Computed properties of Hf2VS2Se4 (Cm)

The starting structure is that of HfSe2 (P-3m1), with 1/3 of the Se replaced by S and 1/3 of the Hf replaced by V in one ordered arrangement.

Structure relaxed by r2SCAN+D3(BJ) in the program VASP. Also run on that structure: vdW-DF2 (VASP). Relaxed separately: rev-vdW-DF2 (VASP).

Computing times, on virtual CPUs of a shared Intel Xeon server
Method | k-points | One run
r2SCAN+D3(BJ) (VASP) | 9×6×9 | 8.2 min on 16 CPUs
rev-vdW-DF2 (VASP) | 9×6×9 | 4.5 min on 16 CPUs
vdW-DF2 (VASP) | 9×6×9 | 11 min on 4 CPUs
HSE06+D3(BJ) (VASP) | 5×3×5 | 39 min on 16 CPUs
One run is the wall time to compute the 9-atom cell from scratch, at fixed geometry with those k-points, plus any analysis of its bands, orbitals and charges, which differs between methods.

r2SCAN+D3(BJ) tends to overstate a metal's moments. The formation energy's elemental references include the S8 molecule. vdW-DF2 is the second nonlocal van der Waals functional, made for molecules. The density of states is a broadened average over interpolated bands, and can be 20% or more from the value at the Fermi level itself. The spins were started parallel, and another order may lie lower.

Property | r2SCAN+D3(BJ) | rev-vdW-DF2 | vdW-DF2
Formation energy (eV/atom) | −1.372 | −1.200 | n/a
Spin moment per atom (μB) | 0.13 | 0.12 | 0.12
Volume per atom (Å³) | 22.64 | 22.20 | n/a
Density of states at E_F (states/eV per atom) | 0.36 | 0.49 | 0.48

It has no band gap in r2SCAN+D3(BJ), and the states at the Fermi level are mainly V d and Se p.

The crystal is monoclinic (Cm). Its primitive cell in JSON:
{"lattice_angstrom": [[0.0, 3.6066, 0.0], [0.0078, 0.0, 6.0625], [9.3176, -1.8033, 0.0119]], "species": ["S", "S", "V", "Se", "Se", "Se", "Se", "Hf", "Hf"], "fractional": [[0.4388, 0.2419, 0.8776], [0.7844, 0.2234, 0.5688], [0.3337, 0.0107, 0.6673], [0.8838, 0.7502, 0.7675], [0.2268, 0.7399, 0.4536], [0.1118, 0.2677, 0.2236], [0.5546, 0.7473, 0.1091], [0.9947, 0.0135, 0.9894], [0.6715, 0.0054, 0.3431]]}